Relaxed structures: Al2PSb

One point defect at a time was put into Al2PSb: Al vacancy (next to 3 P and 1 Sb); Al-on-Sb antisite (site 1 of 2). The perfect cell has 72 atoms. Its lattice was held, and the atoms relaxed.

A neutral Al vacancy (next to 3 P and 1 Sb) in Al2PSb (R3m), 72-atom cell, relaxed in r2SCAN:
71
Lattice="6.1735 10.6928 0 -6.1735 10.6928 0 4.1156 4.7523 13.5129" pbc="T T T"
Al 0.05 7.1 0.281
Al -2.04 10.697 0.299
Al 2.063 10.698 0.343
Al 6.162 10.699 0.33
Al 4.114 14.25 0.343
Al 2.063 17.803 0.299
Al 2.076 3.571 0.376
Al 4.119 7.109 0.376
Al -0.031 14.275 0.353
P 0.02 7.117 2.689
P -2.048 10.696 2.687
P 2.057 10.697 2.725
P 6.174 10.693 2.711
P -0.01 14.263 2.733
P 4.111 14.256 2.725
P 2.06 17.811 2.687
P 2.051 3.563 2.755
P 4.113 7.136 2.755
Al -2.058 8.316 3.345
Al -0.012 4.748 3.438
Al 2.055 8.329 3.438
Al -4.11 11.864 3.375
Al 0.001 11.886 3.418
Al 4.115 11.881 3.426
Al -2.061 15.447 3.437
Al 2.054 15.442 3.418
Al 0.018 19.013 3.375
P 4.175 18.975 5.741
P 2.051 8.329 5.831
P -0.003 11.885 5.8
P 4.12 11.878 5.806
P 2.053 15.445 5.8
P 6.159 15.445 5.831
P -2.073 15.454 5.818
P -0.039 18.978 5.759
P 2.066 22.623 5.759
Al 2.039 5.951 6.519
Al -2.036 13.09 6.53
Al 2.06 13.068 6.491
Al -0.007 16.604 6.53
Al 0.008 9.526 6.551
Al 4.109 9.515 6.56
Al 6.161 13.07 6.56
Al 4.101 16.616 6.551
Sb 2.079 20.185 6.867
Sb 2.082 13.055 9.145
Sb 1.98 5.985 9.168
Sb 4.352 9.548 9.219
Sb -0.202 9.593 9.214
Sb 6.254 12.843 9.219
Sb -2.08 13.039 9.189
Sb 0.015 16.668 9.189
Sb 3.938 16.764 9.214
Al 6.905 10.27 10.138
Al 2.09 10.653 10.137
Al 4.166 14.249 10.137
Al 1.888 18.314 10.138
Al 3.604 21.286 10.138
Al 4.082 7.138 10.164
Al 0.029 14.24 10.185
Al 8.206 14.281 10.164
Al 6.084 17.873 10.176
Sb 4.127 7.14 12.828
Sb 2.076 10.68 12.796
Sb 6.239 10.655 12.756
Sb 4.136 14.248 12.796
Sb 8.227 14.241 12.828
Sb -0.001 14.258 12.827
Sb 2.048 17.834 12.786
Sb 6.151 17.834 12.836
Sb 4.099 21.388 12.786

A neutral Al vacancy (next to 3 P and 1 Sb) in Al2PSb (R3m), 72-atom cell, relaxed in PBEsol:
71
Lattice="6.1576 10.6652 0 -6.1576 10.6652 0 4.105 4.7401 13.4707" pbc="T T T"
Al 0.047 7.083 0.312
Al -2.052 10.708 0.302
Al 2.016 17.753 0.302
Al 2.097 3.58 0.37
Al 4.106 7.059 0.37
Al 2.06 10.668 0.361
Al 6.151 10.669 0.355
Al -0.04 14.243 0.36
Al 4.106 14.212 0.361
P 2.057 3.554 2.75
P 0.012 7.103 2.703
P 4.108 7.107 2.75
P -2.052 10.679 2.687
P 2.051 10.666 2.734
P 6.156 10.666 2.728
P -0.004 14.222 2.733
P 4.104 14.221 2.734
P 2.04 17.768 2.687
Al -0.002 4.739 3.425
Al -2.067 8.303 3.366
Al 2.053 8.297 3.425
Al -4.103 11.833 3.405
Al -0.004 11.853 3.416
Al 4.103 11.851 3.424
Al -2.046 15.402 3.443
Al 2.048 15.407 3.416
Al 0.016 18.967 3.405
P 2.047 8.297 5.808
P -0.009 11.848 5.791
P 4.106 11.85 5.797
P -2.051 15.405 5.822
P 2.05 15.414 5.791
P 6.153 15.409 5.808
P -0.039 18.941 5.789
P 4.136 18.942 5.76
P 2.05 22.559 5.789
Al 2.05 5.927 6.483
Al 0 9.48 6.509
Al 4.092 9.482 6.518
Al -2.049 13.041 6.524
Al 2.049 13.037 6.461
Al 6.149 13.046 6.518
Al -0.003 16.584 6.524
Al 4.106 16.591 6.509
Sb 2.043 20.151 7.061
Sb 2.054 5.924 9.131
Sb 2.051 13.036 9.113
Sb -0.16 9.533 9.169
Sb 4.269 9.538 9.174
Sb -2.086 12.866 9.179
Sb 6.189 12.865 9.174
Sb 0.13 16.704 9.179
Sb 3.979 16.703 9.169
Al 6.749 10.324 9.977
Al 2.058 18.435 9.998
Al 3.537 20.996 9.998
Al 4.127 7.125 10.124
Al 2.053 10.645 10.119
Al -0.018 14.231 10.119
Al 4.123 14.23 10.119
Al 8.208 14.194 10.124
Al 6.138 17.787 10.123
Sb 6.197 10.642 12.652
Sb 2.052 17.813 12.661
Sb 4.072 21.311 12.661
Sb 4.129 7.125 12.786
Sb 2.057 10.662 12.769
Sb -0.003 14.222 12.765
Sb 4.11 14.218 12.769
Sb 8.209 14.192 12.786
Sb 6.138 17.787 12.783

A neutral Al-on-Sb antisite (site 1 of 2) in Al2PSb (R3m), 72-atom cell, spin-polarized, relaxed in r2SCAN:
72
Lattice="6.1735 10.6928 0 -6.1735 10.6928 0 4.1156 4.7523 13.5129" pbc="T T T"
Al -0.002 7.131 0.312
Al 4.112 7.115 0.317
Al 2.069 10.686 0.324
Al 6.184 10.703 0.317
Al 4.112 14.257 0.312
Al 2.048 17.827 0.307
Al -2.021 10.856 0.385
Al -0.123 14.143 0.385
Al -4.01 14.196 0.361
P 2.052 3.567 2.718
P 0.002 7.128 2.683
P 4.113 7.122 2.69
P -2.054 10.697 2.74
P 2.058 10.693 2.699
P 6.178 10.698 2.69
P -0.002 14.251 2.74
P 4.117 14.256 2.683
P 2.056 17.822 2.679
Al 0.001 4.752 3.385
Al -2.055 8.314 3.384
Al 2.059 8.315 3.388
Al -4.114 11.892 3.403
Al 0.002 11.88 3.423
Al 4.118 11.88 3.388
Al -2.067 15.438 3.403
Al 2.061 15.444 3.384
Al -0.004 19.012 3.376
P -0.002 19.01 5.748
P 2.056 8.314 5.766
P 0.005 11.878 5.794
P 4.117 11.883 5.766
P -2.068 15.442 5.772
P 2.062 15.447 5.757
P 6.176 15.444 5.759
P 4.116 19.005 5.757
P 2.055 22.584 5.772
Al -0.008 16.63 6.432
Al 4.124 16.628 6.442
Al 2.057 20.206 6.432
Al 2.054 5.939 6.465
Al -0.003 9.498 6.463
Al 4.118 9.504 6.451
Al -2.058 13.069 6.474
Al 2.063 13.075 6.463
Al 6.173 13.073 6.465
Sb 2.054 5.947 9.131
Sb -0.005 9.499 9.123
Sb 4.119 9.503 9.111
Sb -2.051 13.065 9.142
Sb 2.06 13.076 9.123
Sb 6.166 13.069 9.131
Sb 0.007 16.639 9.068
Sb 4.11 16.636 9.078
Sb 2.057 20.188 9.068
Al 4.137 7.122 10.131
Al 2.058 10.693 10.129
Al 6.19 10.677 10.131
Al 0.008 14.285 10.141
Al 4.111 14.282 10.145
Al 8.23 14.258 10.145
Al 2.058 17.821 10.137
Al 6.15 17.813 10.145
Al 4.096 21.364 10.141
Al 2.027 17.839 12.633
Sb 4.156 7.143 12.788
Sb 2.051 10.697 12.781
Sb 6.182 10.651 12.788
Sb 8.246 14.249 12.796
Sb 0.054 14.319 12.801
Sb 4.092 14.296 12.802
Sb 6.128 17.822 12.802
Sb 4.089 21.308 12.801

A neutral Al-on-Sb antisite (site 1 of 2) in Al2PSb (R3m), 72-atom cell, spin-polarized, relaxed in PBEsol:
72
Lattice="6.1576 10.6652 0 -6.1576 10.6652 0 4.105 4.7401 13.4707" pbc="T T T"
Al 0.003 7.112 0.311
Al 4.102 7.096 0.317
Al 2.058 10.662 0.327
Al 6.168 10.675 0.317
Al 4.105 14.217 0.311
Al 2.041 17.782 0.306
Al -2.028 10.851 0.397
Al -3.97 14.142 0.37
Al -0.149 14.106 0.397
P 2.049 3.557 2.72
P 0.003 7.109 2.68
P 4.102 7.103 2.688
P -2.051 10.669 2.748
P 2.05 10.666 2.7
P 6.162 10.671 2.688
P -0.003 14.217 2.748
P 4.107 14.218 2.68
P 2.051 17.776 2.676
Al 0.001 4.74 3.369
Al -2.05 8.29 3.368
Al 2.054 8.294 3.375
Al 0.001 11.85 3.413
Al 4.107 11.85 3.375
Al -4.106 11.862 3.393
Al -2.063 15.4 3.393
Al 2.058 15.406 3.368
Al -0.005 18.963 3.36
P 2.058 15.407 5.738
P 6.163 15.402 5.74
P -0.001 18.961 5.73
P 4.106 18.955 5.738
P 2.051 8.293 5.75
P 0.005 11.847 5.782
P 4.107 11.853 5.75
P -2.065 15.403 5.759
P 2.049 22.527 5.759
Al 2.047 5.925 6.442
Al -0.003 9.472 6.437
Al 4.107 9.479 6.423
Al 2.058 13.042 6.437
Al 6.155 13.04 6.442
Al -0.008 16.586 6.398
Al 4.116 16.584 6.408
Al 2.052 20.154 6.398
Al -2.053 13.035 6.451
Sb 0.004 16.593 9.026
Sb 4.105 16.59 9.037
Sb 2.053 20.141 9.026
Sb 2.048 5.934 9.102
Sb -0.006 9.473 9.089
Sb 4.108 9.478 9.075
Sb -2.043 13.03 9.113
Sb 2.056 13.044 9.089
Sb 6.148 13.035 9.102
Al 4.13 7.104 10.102
Al 6.175 10.647 10.102
Al 2.052 10.665 10.096
Al 4.099 14.247 10.121
Al 8.209 14.221 10.114
Al 0.01 14.25 10.116
Al 2.053 17.775 10.08
Al 6.131 17.767 10.121
Al 4.084 21.307 10.116
Al 2.036 17.785 12.567
Sb 4.16 7.129 12.75
Sb 6.169 10.608 12.75
Sb 2.048 10.668 12.739
Sb 8.22 14.215 12.755
Sb 0.061 14.283 12.766
Sb 4.067 14.267 12.769
Sb 6.098 17.785 12.769
Sb 4.082 21.246 12.766
